Relaxed structures: Li15Si4

One point defect at a time was put into Li15Si4: Li vacancy (13-fold site); Li vacancy (12-fold site); Si vacancy. The perfect cell has 38 atoms. Its lattice was held, and the atoms relaxed.

Li15Si4 (I-43d), relaxed in PBEsol (VASP):
{"group": "I-43d", "cell": {"a": 10.52}, "sites": [["Li", "12b", 0, 0.25, 0.875], ["Li", "48e", 0.0362, 0.1219, 0.6551], ["Si", "16c", 0.0421, 0.0421, 0.0421]]}

Li15Si4 (I-43d), relaxed in PBE (SIESTA):
{"group": "I-43d", "cell": {"a": 10.631}, "sites": [["Li", "12b", 0, 0.25, 0.875], ["Li", "48e", 0.0366, 0.1217, 0.6553], ["Si", "16c", 0.0422, 0.0422, 0.0422]]}

A neutral Li vacancy (13-fold site) in Li15Si4 (I-43d), 38-atom cell, relaxed in PBEsol (VASP):
37
Lattice="-5.2599 5.2599 5.2599 5.2599 -5.2599 5.2599 5.2599 5.2599 -5.2599" pbc="T T T"
Li 6.262 3.967 -3.027
Li 3.945 5.261 -2.668
Si 2.235 7.432 -2.168
Li 1.603 4.887 -1.29
Li 6.605 2.254 -1.006
Li 3.896 3.079 -0.972
Si 4.803 0.487 -0.421
Li 3.81 6.559 -0.214
Si 0.427 0.44 0.404
Li 1.206 6.978 0.381
Si -0.426 4.827 0.46
Li 1.435 3.018 0.948
Li 6.868 0.421 1.28
Li 5.183 2.742 1.312
Li 2.986 0.915 1.409
Li 4.899 -1.321 1.598
Li -0.952 6.632 2.287
Li 1.457 5.264 2.487
Li 0.919 1.419 3.014
Li -0.932 3.91 3.028
Si 3.076 3.044 3.095
Li 4.882 1.27 3.587
Li 5.673 3.928 3.676
Li 5.255 -2.608 3.932
Li 3.046 -0.94 3.93
Li 3.661 5.629 3.868
Li -2.997 6.254 3.918
Si 0.54 -0.455 4.766
Li 1.277 3.666 4.858
Li -2.554 3.906 5.237
Li 2.61 1.309 5.322
Li 3.933 3.654 5.631
Li 3.914 -3.002 6.222
Li 2.285 -1.01 6.633
Li 0.276 1.149 6.936
Si -2.229 2.304 7.486
Si 2.167 3.052 7.453

A neutral Li vacancy (13-fold site) in Li15Si4 (I-43d), 38-atom cell, relaxed in PBE (SIESTA):
37
Lattice="-5.3155 5.3155 5.3155 5.3155 -5.3155 5.3155 5.3155 5.3155 -5.3155" pbc="T T T"
Li 6.326 4.005 -3.061
Li 3.985 5.319 -2.696
Si 2.256 7.509 -2.19
Li 1.618 4.935 -1.306
Li 6.676 2.274 -1.014
Li 3.935 3.114 -0.985
Si 4.853 0.492 -0.427
Li 3.853 6.629 -0.219
Si 0.433 0.447 0.413
Li 1.209 7.061 0.383
Si -0.432 4.877 0.465
Li 1.441 3.045 0.955
Li 6.937 0.431 1.298
Li 5.239 2.772 1.327
Li 3.021 0.92 1.43
Li 4.948 -1.335 1.618
Li -0.959 6.701 2.307
Li 1.467 5.32 2.511
Li 0.93 1.435 3.056
Si 3.111 3.081 3.125
Li -0.935 3.947 3.06
Li 4.926 1.283 3.621
Li 5.743 3.974 3.718
Li 3.697 5.696 3.919
Li 5.311 -2.638 3.971
Li 3.08 -0.951 3.966
Li -3.03 6.316 3.959
Si 0.546 -0.463 4.816
Li 1.302 3.716 4.901
Li -2.58 3.946 5.294
Li 2.638 1.324 5.375
Li 3.982 3.687 5.694
Li 3.952 -3.037 6.282
Li 2.305 -1.016 6.706
Li 0.287 1.156 7.015
Si 2.188 3.085 7.53
Si -2.252 2.324 7.563

A neutral Li vacancy (12-fold site) in Li15Si4 (I-43d), 38-atom cell, relaxed in PBEsol (VASP):
{"group": "I-4", "cell": {"a": 10.52, "c": 10.52}, "sites": [["Li", "2d", 0, 0.5, 0.75], ["Li", "8g", 0.0334, 0.1229, 0.7058], ["Li", "8g", 0.0389, 0.3731, 0.5318], ["Li", "8g", 0.0932, 0.3819, 0.1565], ["Li", "8g", 0.094, 0.121, 0.0909], ["Li", "8g", 0.1258, 0.7509, 0.1255], ["Li", "8g", 0.1454, 0.7942, 0.4991], ["Li", "8g", 0.1578, 0.7149, 0.7555], ["Si", "8g", 0.0434, 0.2906, 0.914], ["Si", "8g", 0.0444, 0.2162, 0.329]]}

A neutral Li vacancy (12-fold site) in Li15Si4 (I-43d), 38-atom cell, relaxed in PBE (SIESTA):
{"group": "I-4", "cell": {"a": 10.631, "c": 10.631}, "sites": [["Li", "2d", 0, 0.5, 0.75], ["Li", "8g", 0.0338, 0.1234, 0.7058], ["Li", "8g", 0.0393, 0.3729, 0.5319], ["Li", "8g", 0.0933, 0.3821, 0.1573], ["Li", "8g", 0.0934, 0.1206, 0.0908], ["Li", "8g", 0.1255, 0.7509, 0.1256], ["Li", "8g", 0.1462, 0.7941, 0.499], ["Li", "8g", 0.1579, 0.7145, 0.7554], ["Si", "8g", 0.0434, 0.2905, 0.9143], ["Si", "8g", 0.0445, 0.2158, 0.3289]]}

A neutral Si vacancy in Li15Si4 (I-43d), 38-atom cell, relaxed in PBEsol (VASP):
{"group": "R3", "cell": {"a": 14.877, "c": 9.11}, "sites": [["Li", "9b", 0.0341, 0.8502, 0.8784], ["Li", "9b", 0.0387, 0.1905, 0.3754], ["Li", "9b", 0.044, 0.4787, 0.7915], ["Li", "9b", 0.0451, 0.6786, 0.8413], ["Li", "9b", 0.0484, 0.3675, 0.3395], ["Li", "9b", 0.049, 0.5692, 0.2929], ["Li", "9b", 0.1211, 0.0776, 0.1712], ["Li", "9b", 0.1219, 0.0395, 0.6417], ["Li", "9b", 0.1565, 0.4438, 0.5827], ["Li", "9b", 0.1633, 0.7071, 0.085], ["Si", "3a", 0, 0, 0.4109], ["Si", "9b", 0.1366, 0.3594, 0.8602], ["Si", "9b", 0.1395, 0.7749, 0.3649]]}

A neutral Si vacancy in Li15Si4 (I-43d), 38-atom cell, relaxed in PBE (SIESTA):
{"group": "R3", "cell": {"a": 15.034, "c": 9.207}, "sites": [["Li", "9b", 0.0335, 0.8503, 0.8803], ["Li", "9b", 0.0382, 0.1903, 0.3762], ["Li", "9b", 0.0448, 0.4795, 0.7911], ["Li", "9b", 0.0452, 0.6784, 0.8406], ["Li", "9b", 0.0485, 0.3682, 0.3385], ["Li", "9b", 0.0502, 0.5691, 0.2929], ["Li", "9b", 0.1207, 0.0778, 0.1699], ["Li", "9b", 0.1218, 0.0398, 0.6428], ["Li", "9b", 0.1572, 0.4448, 0.5823], ["Li", "9b", 0.1636, 0.7073, 0.0845], ["Si", "3a", 0, 0, 0.4112], ["Si", "9b", 0.1368, 0.3597, 0.8602], ["Si", "9b", 0.1395, 0.7747, 0.3651]]}
